Relaxed structures from a DFT study of interstitial Ag in ZrO2 (Pca21)

They can include metastable forms and reference structures, such as a clean host or a free molecule. Learned potentials proposed many of the starting structures, and made any amorphous part.

A periodic cell (AgO64Zr32, charge +1), relaxed in r2SCAN:
97
Lattice="10.5722 0 0 5.2861 -10.1442 0 5.2861 0 -10.1948" pbc="T T T"
Zr 10.681 -8.945 -10.175
Zr 10.721 -3.85 -10.188
Zr 16.06 -3.87 -10.193
Zr 8.127 -1.256 -10.156
Zr 13.426 -1.201 -10.193
Ag 13.573 -8.591 -9.888
O 14.803 -10.083 -8.946
O 19.975 -9.959 -8.902
O 17.286 -5.256 -8.914
O 11.995 -5.227 -8.923
O 9.361 -4.884 -8.916
O 14.641 -4.856 -8.933
O 12.096 -0.166 -8.917
O 6.762 -0.209 -8.827
O 16.591 -7.956 -8.383
O 11.277 -7.946 -8.365
O 8.651 -7.256 -8.379
O 6.027 -2.883 -8.37
O 11.317 -2.874 -8.371
O 8.679 -2.248 -8.379
O 13.956 -2.188 -8.345
O 13.872 -7.192 -8.175
Zr 15.704 -6.267 -7.657
Zr 18.384 -8.947 -7.627
Zr 10.414 -6.243 -7.648
Zr 7.775 -3.912 -7.636
Zr 13.075 -3.877 -7.628
Zr 5.152 -1.192 -7.632
Zr 10.454 -1.221 -7.612
Zr 12.969 -8.935 -7.385
O 9.147 -9.969 -6.356
O 14.418 -9.995 -6.351
O 6.512 -5.277 -6.361
O 11.814 -5.269 -6.366
O 9.161 -4.891 -6.363
O 14.469 -4.862 -6.363
O 11.803 -0.197 -6.371
O 6.458 -0.165 -6.286
O 7.23 -7.963 -5.826
O 9.865 -7.269 -5.848
O 15.142 -7.28 -5.829
O 7.233 -2.888 -5.818
O 12.509 -2.896 -5.819
O 4.591 -2.2 -5.816
O 9.87 -2.208 -5.798
O 12.467 -7.943 -5.675
Zr 16.022 -8.973 -5.129
Zr 8.099 -6.258 -5.101
Zr 13.429 -6.218 -5.083
Zr 5.461 -3.901 -5.098
Zr 10.742 -3.907 -5.085
Zr 8.096 -1.213 -5.056
Zr 13.394 -1.21 -5.11
Zr 10.671 -8.941 -5.024
O 9.332 -9.98 -3.82
O 14.661 -9.957 -3.814
O 6.734 -5.268 -3.811
O 12.014 -5.27 -3.814
O 9.361 -4.892 -3.817
O 14.677 -4.906 -3.808
O 6.715 -0.184 -3.8
O 11.998 -0.213 -3.826
O 6.001 -7.956 -3.376
O 8.695 -7.299 -3.325
O 13.956 -7.255 -3.262
O 6.028 -2.864 -3.296
O 11.297 -2.887 -3.259
O 3.381 -2.212 -3.288
O 11.278 -7.981 -3.192
O 8.671 -2.16 -3.243
Zr 7.742 -8.962 -2.636
Zr 13.098 -8.967 -2.578
Zr 13.081 -3.901 -2.563
Zr 7.764 -3.849 -2.589
Zr 5.14 -1.176 -2.562
Zr 5.175 -6.297 -2.521
Zr 10.43 -6.259 -2.539
Zr 10.455 -1.172 -2.537
O 9.194 -9.973 -1.317
O 14.465 -9.938 -1.262
O 11.813 -5.256 -1.267
O 6.498 -5.141 -1.29
O 3.877 -4.875 -1.266
O 9.185 -4.797 -1.304
O 6.581 -0.23 -1.277
O 1.248 -0.105 -1.241
O 7.029 -7.64 -1.036
O 4.598 -2.187 -0.751
O 12.563 -7.95 -0.74
O 4.551 -7.251 -0.711
O 9.885 -7.19 -0.672
O 1.961 -2.886 -0.739
O 7.262 -2.882 -0.701
O 9.931 -2.151 -0.696
Zr 8.069 -5.995 -0.061
Zr 10.929 -8.986 -0.02
Zr 13.389 -6.223 -0.003

A periodic cell (AgO64Zr32, charge +3), relaxed in r2SCAN:
97
Lattice="10.5722 0 0 5.2861 -10.1442 0 5.2861 0 -10.1948" pbc="T T T"
Zr 10.621 -8.968 -10.156
Zr 13.403 -1.236 -10.188
Zr 8.03 -1.376 -10.127
Ag 13.718 -8.75 -9.931
O 14.866 -10.011 -8.988
O 19.977 -9.995 -8.867
O 17.29 -5.252 -8.926
O 11.992 -5.222 -8.927
O 9.361 -4.876 -8.922
O 14.638 -4.906 -8.92
O 12.133 -0.139 -8.902
O 6.784 -0.182 -8.834
O 13.801 -7.342 -8.465
O 16.628 -7.928 -8.381
O 8.653 -7.278 -8.416
O 6.051 -2.856 -8.434
O 11.312 -2.851 -8.409
O 8.666 -2.226 -8.367
O 13.956 -2.232 -8.372
O 11.248 -7.971 -8.337
Zr 15.723 -6.265 -7.668
Zr 18.399 -8.95 -7.58
Zr 10.388 -6.265 -7.647
Zr 7.77 -3.921 -7.639
Zr 13.043 -3.877 -7.62
Zr 5.128 -1.229 -7.622
Zr 10.442 -1.232 -7.604
Zr 12.888 -8.94 -7.332
O 14.371 -10.031 -6.376
O 6.481 -5.296 -6.391
O 11.782 -5.289 -6.372
O 9.129 -4.917 -6.366
O 14.439 -4.914 -6.389
O 11.754 -0.193 -6.367
O 9.103 -10.001 -6.3
O 6.411 -0.18 -6.282
O 15.019 -7.361 -5.981
O 9.799 -7.314 -5.858
O 7.163 -7.968 -5.794
O 7.185 -2.904 -5.846
O 12.47 -2.91 -5.833
O 4.542 -2.24 -5.84
O 9.84 -2.232 -5.833
O 12.392 -7.948 -5.67
Zr 15.965 -8.981 -5.138
Zr 8.076 -6.279 -5.094
Zr 13.375 -6.225 -5.095
Zr 5.424 -3.918 -5.126
Zr 10.701 -3.925 -5.093
Zr 8.061 -1.241 -5.067
Zr 13.353 -1.25 -5.085
Zr 10.619 -8.97 -4.991
O 14.626 -9.977 -3.825
O 6.678 -5.271 -3.838
O 11.964 -5.297 -3.828
O 9.321 -4.917 -3.823
O 14.611 -4.901 -3.846
O 6.684 -0.222 -3.801
O 11.944 -0.234 -3.844
O 9.3 -10.007 -3.744
O 5.971 -7.957 -3.325
O 8.655 -7.314 -3.301
O 13.944 -7.276 -3.323
O 5.99 -2.885 -3.309
O 11.272 -2.901 -3.284
O 3.354 -2.227 -3.277
O 8.642 -2.194 -3.273
O 11.254 -8.01 -3.177
Zr 7.675 -8.994 -2.692
Zr 13.089 -8.995 -2.613
Zr 5.113 -6.259 -2.57
Zr 7.756 -3.883 -2.609
Zr 13.033 -3.925 -2.596
Zr 10.419 -6.28 -2.539
Zr 5.134 -1.25 -2.54
Zr 10.415 -1.196 -2.529
O 14.407 -9.964 -1.254
O 11.82 -5.277 -1.281
O 6.523 -5.227 -1.303
O 3.89 -4.861 -1.293
O 9.187 -4.796 -1.308
O 6.527 -0.217 -1.272
O 8.996 -9.932 -1.246
O 1.168 -0.103 -1.244
O 12.644 -7.926 -0.778
O 7.156 -7.76 -0.82
O 7.215 -2.894 -0.753
O 12.488 -2.923 -0.783
O 4.625 -7.241 -0.741
O 9.929 -7.188 -0.668
O 4.553 -2.171 -0.725
O 9.899 -2.179 -0.704
Zr 8.087 -5.982 -0.054
Zr 11.08 -8.901 -0.01
Zr 13.419 -6.193 -0.008
Zr 5.443 -3.865 -0.016
Zr 10.751 -3.903 -0.019

A periodic cell (AgO64Zr32, charge -1), relaxed in r2SCAN:
97
Lattice="10.5722 0 0 5.2861 -10.1442 0 5.2861 0 -10.1948" pbc="T T T"
Zr 16.132 -8.997 -10.189
Zr 18.649 -6.25 -10.18
Zr 10.646 -3.821 -10.153
Zr 8.073 -1.197 -10.162
Zr 13.393 -1.185 -10.188
Zr 10.699 -8.998 -10.067
Ag 13.349 -8.538 -10.123
O 14.758 -10.115 -8.932
O 19.909 -9.986 -8.882
O 11.917 -5.254 -8.89
O 17.24 -5.288 -8.917
O 9.302 -4.889 -8.895
O 14.584 -4.813 -8.925
O 12.04 -0.187 -8.917
O 6.624 -0.407 -8.798
O 16.519 -7.99 -8.352
O 8.641 -2.274 -8.387
O 8.576 -7.243 -8.336
O 5.95 -2.965 -8.323
O 11.28 -2.9 -8.338
O 13.896 -2.195 -8.316
O 11.124 -8.052 -8.158
O 13.837 -7.08 -8.135
Zr 18.346 -8.965 -7.634
Zr 12.965 -8.947 -7.578
Zr 10.375 -6.256 -7.622
Zr 15.644 -6.265 -7.648
Zr 7.725 -3.921 -7.633
Zr 13.042 -3.906 -7.606
Zr 5.103 -1.23 -7.599
Zr 10.415 -1.237 -7.614
O 9.134 -9.975 -6.357
O 14.396 -10.001 -6.386
O 9.137 -4.885 -6.353
O 11.796 -0.229 -6.392
O 6.487 -5.291 -6.339
O 11.785 -5.273 -6.341
O 14.443 -4.861 -6.327
O 6.465 -0.181 -6.298
O 7.222 -7.989 -5.842
O 15.14 -7.274 -5.822
O 9.857 -7.246 -5.832
O 7.213 -2.897 -5.807
O 12.487 -2.904 -5.798
O 4.574 -2.223 -5.771
O 9.848 -2.209 -5.78
O 12.495 -7.956 -5.701
Zr 15.976 -9.002 -5.192
Zr 10.704 -8.926 -5.066
Zr 8.083 -6.27 -5.112
Zr 5.442 -3.933 -5.056
Zr 10.727 -3.911 -5.066
Zr 8.058 -1.192 -5.085
Zr 13.384 -1.218 -5.109
Zr 13.426 -6.266 -5.05
O 9.333 -9.995 -3.852
O 11.96 -0.246 -3.862
O 14.627 -9.969 -3.835
O 6.756 -5.281 -3.771
O 12.005 -5.282 -3.795
O 9.351 -4.901 -3.805
O 14.681 -4.916 -3.773
O 6.695 -0.19 -3.796
O 16.515 -8.002 -3.5
O 8.774 -7.367 -3.455
O 6.007 -2.861 -3.28
O 3.346 -2.216 -3.272
O 11.299 -7.972 -3.202
O 13.97 -7.268 -3.187
O 11.27 -2.906 -3.235
O 8.635 -2.165 -3.242
Zr 7.694 -8.93 -2.731
Zr 13.08 -8.975 -2.56
Zr 5.108 -1.168 -2.568
Zr 10.397 -6.272 -2.537
Zr 13.079 -3.925 -2.538
Zr 7.745 -3.845 -2.545
Zr 10.421 -1.175 -2.546
Zr 5.274 -6.376 -2.418
O 7.057 -7.297 -1.535
O 14.444 -9.953 -1.266
O 9.167 -9.944 -1.341
O 11.784 -5.274 -1.26
O 9.153 -4.835 -1.29
O 6.531 -0.219 -1.269
O 1.216 -0.108 -1.289
O 6.428 -5.02 -1.233
O 3.839 -4.908 -1.236
O 4.547 -2.172 -0.757
O 12.543 -7.98 -0.693
O 9.856 -7.233 -0.668
O 1.93 -2.887 -0.714
O 7.226 -2.842 -0.674
O 9.896 -2.164 -0.692
O 4.619 -7.251 -0.568
Zr 8.003 -6.027 0.001
Zr 10.742 -3.88 0

A periodic cell (AgO64Zr32, charge -3), relaxed in r2SCAN:
97
Lattice="10.5722 0 0 5.2861 -10.1442 0 5.2861 0 -10.1948" pbc="T T T"
O 9.688 -0.185 -9.316
O 17.39 -10.124 -9.05
O 20.019 -9.951 -9.023
O 12.024 -5.235 -8.961
O 9.362 -4.902 -8.954
O 17.268 -5.327 -8.926
O 14.599 -4.939 -8.935
O 6.748 -0.151 -8.946
Ag 14.706 -8.204 -8.723
O 11.384 -7.761 -8.724
O 11.303 -2.849 -8.452
O 5.972 -2.935 -8.389
O 8.614 -2.22 -8.396
O 13.919 -2.166 -8.393
O 8.634 -7.247 -8.262
Zr 7.793 -3.931 -7.703
Zr 13.042 -3.912 -7.702
Zr 5.144 -1.191 -7.735
Zr 10.443 -1.175 -7.729
Zr 18.371 -8.977 -7.646
Zr 10.461 -6.324 -7.551
O 16.532 -8.028 -7.36
Zr 15.598 -6.143 -7.431
Zr 12.568 -8.739 -7.343
O 13.532 -6.907 -7.071
O 9.179 -9.967 -6.483
O 14.432 -9.915 -6.547
O 11.864 -0.273 -6.467
O 6.578 -5.247 -6.364
O 11.776 -5.173 -6.377
O 9.163 -4.852 -6.404
O 6.486 -0.277 -6.376
O 14.516 -4.673 -6.347
O 7.237 -2.882 -5.854
O 12.487 -2.879 -5.863
O 9.862 -2.167 -5.871
O 4.612 -2.135 -5.821
O 9.979 -7.062 -5.568
O 7.49 -8.145 -5.429
Zr 16.08 -8.881 -5.259
O 15.358 -6.967 -5.306
Zr 13.37 -1.187 -5.207
Zr 8.107 -1.129 -5.225
Zr 10.713 -8.94 -5.1
O 12.667 -8.239 -5.069
Zr 13.4 -6.268 -5.079
Zr 8.101 -6.231 -5.078
Zr 10.715 -3.857 -5.134
Zr 5.479 -3.848 -5.111
O 14.625 -9.935 -3.971
O 9.273 -9.988 -3.944
O 9.306 -4.816 -3.854
O 6.628 -0.304 -3.901
O 11.91 -0.246 -3.94
O 6.706 -5.253 -3.828
O 11.96 -5.276 -3.845
O 14.593 -4.826 -3.823
O 3.305 -2.21 -3.356
O 5.988 -2.931 -3.278
O 11.263 -2.907 -3.274
O 8.629 -2.159 -3.325
O 5.898 -8.067 -3.216
O 8.602 -7.167 -3.218
O 13.825 -7.134 -3.069
O 11.13 -8.151 -2.949
Zr 13.071 -8.974 -2.765
Zr 7.726 -8.956 -2.745
Zr 5.071 -1.232 -2.685
Zr 10.396 -1.16 -2.651
Zr 5.105 -6.28 -2.631
Zr 10.393 -6.233 -2.617
Zr 7.769 -3.857 -2.569
Zr 13.053 -3.905 -2.566
O 9.134 -9.986 -1.478
O 14.459 -9.94 -1.408
O 6.607 -0.346 -1.434
O 1.268 -0.243 -1.367
O 6.483 -5.261 -1.324
O 11.805 -5.281 -1.292
O 3.864 -4.905 -1.297
O 9.171 -4.854 -1.319
O 7.26 -7.968 -0.932
O 9.887 -7.183 -0.876
O 4.553 -2.275 -0.882
O 9.891 -2.186 -0.755
O 12.563 -8.002 -0.665
O 4.598 -7.25 -0.736
O 1.947 -2.933 -0.704
O 7.26 -2.906 -0.719
Zr 10.783 -9.006 -0.504
Zr 5.531 -8.959 -0.143
Zr 8.099 -6.293 -0.11
Zr 5.447 -3.917 -0.051
Zr 8.127 -1.147 -0.072
Zr 13.412 -6.27 -0.034
Zr 10.733 -3.93 -0.024
Zr 2.82 -1.182 -0.046

A periodic cell (AgO64Zr32, charge -2, atomic moments summing to 0.8 μB), relaxed in r2SCAN:
97
Lattice="10.5722 0 0 5.2861 -10.1442 0 5.2861 0 -10.1948" pbc="T T T"
Zr 16.103 -8.985 -10.192
Zr 18.651 -6.249 -10.184
Zr 13.312 -6.017 -10.186
Zr 10.654 -3.826 -10.163
Zr 13.382 -1.185 -10.192
Zr 10.692 -9.02 -10.068
Ag 13.301 -8.548 -10.129
Zr 8.075 -1.159 -10.149
O 14.756 -10.103 -8.905
O 19.888 -9.987 -8.88
O 11.894 -5.275 -8.869
O 17.245 -5.292 -8.914
O 9.298 -4.886 -8.9
O 14.602 -4.805 -8.901
O 12.028 -0.187 -8.919
O 6.594 -0.423 -8.78
O 11.283 -2.898 -8.355
O 8.641 -2.268 -8.369
O 16.514 -7.987 -8.35
O 8.575 -7.248 -8.337
O 5.951 -2.971 -8.314
O 13.885 -2.196 -8.319
O 11.12 -8.06 -8.159
O 13.838 -7.081 -8.102
Zr 12.968 -8.959 -7.59
Zr 18.336 -8.97 -7.638
Zr 10.375 -6.26 -7.631
Zr 15.643 -6.262 -7.641
Zr 7.728 -3.916 -7.635
Zr 13.039 -3.925 -7.621
Zr 5.092 -1.236 -7.599
Zr 10.416 -1.244 -7.614
O 9.131 -9.973 -6.356
O 14.399 -9.999 -6.375
O 9.141 -4.886 -6.356
O 11.796 -0.23 -6.395
O 6.491 -5.291 -6.336
O 11.787 -5.28 -6.33
O 14.442 -4.857 -6.313
O 6.465 -0.187 -6.29
O 7.218 -7.987 -5.851
O 9.861 -7.25 -5.836
O 15.148 -7.268 -5.806
O 7.214 -2.902 -5.8
O 12.483 -2.901 -5.813
O 4.575 -2.225 -5.768
O 9.846 -2.212 -5.782
O 12.501 -7.963 -5.696
Zr 15.978 -9.004 -5.193
Zr 10.708 -8.927 -5.064
Zr 8.088 -6.272 -5.116
Zr 10.732 -3.914 -5.069
Zr 8.057 -1.193 -5.082
Zr 13.382 -1.222 -5.112
Zr 13.425 -6.268 -5.048
Zr 5.443 -3.937 -5.049
O 9.337 -10.004 -3.853
O 11.961 -0.245 -3.872
O 14.626 -9.968 -3.834
O 6.76 -5.286 -3.772
O 12.011 -5.272 -3.793
O 9.346 -4.899 -3.811
O 14.686 -4.921 -3.767
O 6.697 -0.193 -3.792
O 16.515 -8.005 -3.505
O 8.779 -7.376 -3.473
O 6.004 -2.865 -3.281
O 3.344 -2.217 -3.281
O 11.306 -7.971 -3.208
O 13.971 -7.269 -3.18
O 11.269 -2.903 -3.25
O 8.628 -2.168 -3.244
Zr 7.697 -8.93 -2.73
Zr 13.074 -8.973 -2.557
Zr 5.11 -1.17 -2.559
Zr 10.396 -6.268 -2.527
Zr 7.752 -3.851 -2.54
Zr 13.08 -3.918 -2.527
Zr 10.418 -1.179 -2.549
Zr 5.283 -6.382 -2.413
O 7.068 -7.309 -1.546
O 14.433 -9.955 -1.266
O 9.201 -9.907 -1.346
O 11.811 -5.276 -1.261
O 9.191 -4.799 -1.298
O 6.529 -0.209 -1.267
O 1.191 -0.122 -1.316
O 6.428 -5.022 -1.242
O 3.849 -4.911 -1.237
O 4.547 -2.169 -0.757
O 12.543 -7.98 -0.692
O 9.898 -7.199 -0.692
O 1.914 -2.873 -0.733
O 7.214 -2.827 -0.697
O 9.89 -2.154 -0.685
O 4.622 -7.26 -0.567
Zr 10.756 -3.875 -0.005

A periodic cell (AgO64Zr32, atomic moments summing to 0.8 μB), relaxed in r2SCAN:
97
Lattice="10.5722 0 0 5.2861 -10.1442 0 5.2861 0 -10.1948" pbc="T T T"
Zr 18.669 -6.231 -10.185
Zr 16.066 -3.864 -10.193
Zr 10.696 -3.827 -10.171
Zr 8.114 -1.219 -10.16
Zr 10.728 -8.958 -10.121
Ag 13.466 -8.555 -9.997
O 14.786 -10.093 -8.941
O 19.957 -9.958 -8.901
O 17.271 -5.268 -8.909
O 11.973 -5.231 -8.909
O 9.346 -4.879 -8.902
O 14.62 -4.82 -8.932
O 12.08 -0.173 -8.922
O 6.698 -0.327 -8.802
O 16.569 -7.972 -8.372
O 11.312 -2.882 -8.355
O 8.675 -2.258 -8.384
O 11.222 -7.98 -8.279
O 8.623 -7.237 -8.347
O 5.999 -2.925 -8.342
O 13.937 -2.182 -8.332
O 13.872 -7.135 -8.212
Zr 15.684 -6.265 -7.661
Zr 18.382 -8.952 -7.637
Zr 10.408 -6.239 -7.63
Zr 7.762 -3.912 -7.63
Zr 13.071 -3.884 -7.613
Zr 5.14 -1.205 -7.62
Zr 10.447 -1.224 -7.618
Zr 12.986 -8.949 -7.48
O 9.159 -9.969 -6.362
O 14.425 -10.003 -6.372
O 11.813 -5.265 -6.351
O 9.16 -4.886 -6.354
O 11.818 -0.212 -6.388
O 6.509 -5.286 -6.345
O 14.467 -4.865 -6.343
O 6.48 -0.169 -6.291
O 15.145 -7.289 -5.854
O 7.245 -7.977 -5.84
O 9.876 -7.257 -5.834
O 7.24 -2.892 -5.808
O 12.515 -2.894 -5.808
O 4.599 -2.213 -5.794
O 9.875 -2.208 -5.792
O 12.5 -7.944 -5.704
Zr 16.016 -8.986 -5.175
Zr 8.1 -6.264 -5.104
Zr 13.448 -6.243 -5.06
Zr 5.465 -3.922 -5.072
Zr 10.753 -3.906 -5.072
Zr 8.094 -1.201 -5.072
Zr 13.409 -1.21 -5.114
Zr 10.712 -8.929 -5.047
O 9.35 -9.981 -3.841
O 14.664 -9.957 -3.831
O 6.771 -5.271 -3.781
O 12.034 -5.272 -3.801
O 9.379 -4.894 -3.809
O 14.707 -4.919 -3.783
O 6.724 -0.182 -3.796
O 11.994 -0.228 -3.847
O 5.999 -7.965 -3.472
O 8.74 -7.32 -3.373
O 6.035 -2.852 -3.288
O 3.382 -2.212 -3.283
O 11.306 -7.969 -3.204
O 13.989 -7.263 -3.224
O 11.301 -2.894 -3.244
O 8.674 -2.157 -3.246
Zr 7.73 -8.946 -2.691
Zr 13.109 -8.968 -2.568
Zr 7.769 -3.837 -2.571
Zr 5.138 -1.165 -2.566
Zr 10.432 -6.261 -2.537
Zr 13.102 -3.912 -2.546
Zr 10.456 -1.169 -2.544
Zr 5.257 -6.366 -2.437
O 9.197 -9.937 -1.329
O 14.478 -9.942 -1.273
O 6.994 -7.484 -1.284
O 11.81 -5.261 -1.261
O 6.482 -5.067 -1.258
O 9.184 -4.805 -1.298
O 6.573 -0.22 -1.275
O 1.263 -0.107 -1.267
O 3.873 -4.888 -1.245
O 4.587 -2.171 -0.758
O 12.553 -7.958 -0.723
O 9.87 -7.207 -0.667
O 1.966 -2.884 -0.723
O 7.262 -2.854 -0.686
O 9.933 -2.151 -0.694
O 4.565 -7.252 -0.633
Zr 10.905 -8.992 -0.009
Zr 8.058 -5.985 -0.039
Zr 8.145 -1.183 0.001

A periodic cell (AgO64Zr32, charge +2, atomic moments summing to 0.9 μB), relaxed in r2SCAN:
97
Lattice="10.5722 0 0 5.2861 -10.1442 0 5.2861 0 -10.1948" pbc="T T T"
Zr 10.641 -8.96 -10.171
Zr 13.407 -1.229 -10.19
Zr 8.075 -1.341 -10.138
Ag 13.647 -8.722 -9.923
O 14.847 -10.088 -8.983
O 19.98 -9.988 -8.887
O 17.276 -5.264 -8.923
O 11.985 -5.23 -8.921
O 9.351 -4.89 -8.923
O 14.633 -4.878 -8.925
O 12.127 -0.152 -8.907
O 6.783 -0.196 -8.829
O 11.258 -7.958 -8.359
O 16.604 -7.948 -8.379
O 8.647 -7.277 -8.407
O 6.038 -2.87 -8.42
O 11.311 -2.864 -8.404
O 8.67 -2.256 -8.372
O 13.952 -2.216 -8.363
O 13.835 -7.253 -8.342
Zr 15.698 -6.271 -7.67
Zr 18.39 -8.951 -7.599
Zr 10.391 -6.257 -7.649
Zr 7.758 -3.928 -7.639
Zr 13.048 -3.879 -7.628
Zr 5.139 -1.217 -7.631
Zr 10.443 -1.236 -7.606
Zr 12.923 -8.927 -7.366
O 14.382 -10.016 -6.37
O 6.481 -5.293 -6.377
O 11.782 -5.282 -6.368
O 9.131 -4.912 -6.365
O 14.439 -4.9 -6.38
O 11.767 -0.197 -6.367
O 9.117 -9.995 -6.334
O 6.425 -0.171 -6.287
O 9.813 -7.302 -5.862
O 15.062 -7.332 -5.914
O 7.184 -7.972 -5.803
O 7.193 -2.897 -5.842
O 12.47 -2.905 -5.835
O 4.552 -2.23 -5.84
O 9.84 -2.227 -5.817
O 12.409 -7.94 -5.684
Zr 15.98 -8.981 -5.131
Zr 8.074 -6.274 -5.094
Zr 13.383 -6.222 -5.091
Zr 5.433 -3.912 -5.115
Zr 10.705 -3.923 -5.087
Zr 8.066 -1.231 -5.067
Zr 13.361 -1.237 -5.105
Zr 10.632 -8.963 -5.013
O 9.302 -10.002 -3.796
O 14.629 -9.973 -3.823
O 6.69 -5.274 -3.827
O 11.974 -5.29 -3.822
O 9.328 -4.915 -3.819
O 14.628 -4.909 -3.835
O 6.686 -0.21 -3.803
O 11.959 -0.233 -3.837
O 5.972 -7.964 -3.339
O 8.66 -7.315 -3.31
O 13.935 -7.275 -3.302
O 5.995 -2.881 -3.302
O 11.271 -2.9 -3.276
O 3.357 -2.231 -3.298
O 8.643 -2.188 -3.264
O 11.253 -8.003 -3.192
Zr 7.702 -8.996 -2.665
Zr 13.08 -8.99 -2.596
Zr 5.122 -6.274 -2.559
Zr 7.748 -3.877 -2.594
Zr 13.042 -3.92 -2.586
Zr 10.408 -6.281 -2.539
Zr 5.118 -1.216 -2.547
Zr 10.421 -1.19 -2.537
O 9.074 -9.998 -1.306
O 14.421 -9.961 -1.26
O 11.802 -5.278 -1.276
O 6.5 -5.208 -1.296
O 3.869 -4.879 -1.288
O 9.171 -4.818 -1.302
O 6.542 -0.235 -1.273
O 1.189 -0.109 -1.244
O 7.084 -7.717 -0.907
O 12.593 -7.944 -0.764
O 1.924 -2.915 -0.775
O 4.575 -7.256 -0.743
O 9.897 -7.208 -0.669
O 7.231 -2.9 -0.731
O 4.566 -2.207 -0.749
O 9.9 -2.179 -0.712
Zr 11 -8.953 -0.004
Zr 13.395 -6.216 -0.012
Zr 8.071 -6.019 -0.04
Zr 5.435 -3.876 -0.011
Zr 10.747 -3.898 -0.015

A periodic cell (AgO64Zr32, charge +1), relaxed in r2SCAN:
97
Lattice="10.5722 0 0 5.2861 -10.1442 0 5.2861 0 -10.1948" pbc="T T T"
Zr 10.683 -8.986 -10.156
Zr 10.737 -3.865 -10.184
Zr 16.056 -3.852 -10.184
Zr 8.147 -1.264 -10.163
Zr 13.423 -1.195 -10.181
Ag 13.436 -8.727 -9.675
O 6.691 -0.316 -8.958
O 9.608 -0.011 -9.015
O 19.968 -9.94 -8.887
O 17.305 -5.265 -8.905
O 12.011 -5.226 -8.917
O 9.378 -4.891 -8.91
O 14.668 -4.823 -8.924
O 12.118 -0.152 -8.915
O 16.573 -7.945 -8.394
O 8.682 -7.266 -8.387
O 11.357 -2.874 -8.384
O 8.71 -2.265 -8.395
O 11.37 -7.965 -8.278
O 13.881 -7.075 -8.292
O 6.034 -2.902 -8.34
O 13.991 -2.175 -8.334
Zr 15.738 -6.228 -7.683
Zr 18.379 -8.94 -7.64
Zr 10.433 -6.255 -7.648
Zr 7.793 -3.91 -7.644
Zr 13.102 -3.874 -7.638
Zr 10.487 -1.236 -7.627
Zr 5.212 -1.145 -7.641
Zr 13.164 -8.614 -7.071
O 9.155 -9.95 -6.353
O 14.462 -10.023 -6.376
O 11.838 -5.266 -6.35
O 9.174 -4.887 -6.357
O 11.826 -0.2 -6.375
O 6.511 -5.28 -6.343
O 14.512 -4.862 -6.345
O 6.532 -0.035 -6.323
O 14.902 -7.448 -5.997
O 7.164 -7.918 -5.861
O 9.84 -7.275 -5.853
O 7.248 -2.869 -5.837
O 12.538 -2.904 -5.818
O 4.641 -2.154 -5.795
O 9.885 -2.209 -5.8
O 12.397 -7.819 -5.459
Zr 16.051 -8.994 -5.135
Zr 8.109 -6.247 -5.092
Zr 5.492 -3.865 -5.091
Zr 10.749 -3.897 -5.079
Zr 8.098 -1.206 -5.07
Zr 13.409 -1.213 -5.118
Zr 10.635 -8.948 -5.014
Zr 13.451 -6.106 -4.996
O 11.998 -0.198 -3.851
O 9.323 -9.982 -3.811
O 14.65 -9.934 -3.829
O 6.755 -5.246 -3.8
O 12.019 -5.243 -3.777
O 9.378 -4.888 -3.81
O 14.71 -4.882 -3.786
O 6.709 -0.182 -3.814
O 6.008 -7.927 -3.41
O 8.695 -7.296 -3.337
O 6.049 -2.85 -3.295
O 11.304 -2.867 -3.26
O 3.384 -2.207 -3.295
O 8.671 -2.156 -3.265
O 13.974 -7.228 -3.232
O 11.241 -8.007 -3.118
Zr 7.751 -8.96 -2.619
Zr 13.084 -8.953 -2.575
Zr 7.784 -3.846 -2.567
Zr 5.147 -1.174 -2.556
Zr 5.203 -6.299 -2.486
Zr 10.426 -6.257 -2.511
Zr 13.085 -3.87 -2.523
Zr 10.447 -1.157 -2.55
O 9.171 -9.959 -1.311
O 14.454 -9.935 -1.259
O 6.514 -5.15 -1.275
O 3.881 -4.889 -1.259
O 9.187 -4.817 -1.286
O 6.568 -0.223 -1.278
O 1.222 -0.081 -1.297
O 11.809 -5.251 -1.246
O 7.103 -7.674 -1.01
O 4.605 -2.222 -0.789
O 12.575 -7.951 -0.73
O 4.598 -7.252 -0.681
O 9.866 -7.211 -0.665
O 1.958 -2.885 -0.736
O 7.271 -2.873 -0.703
O 9.927 -2.152 -0.716
Zr 10.882 -8.97 -0.045
Zr 13.404 -6.236 -0.003
Zr 8.093 -6.059 -0.045
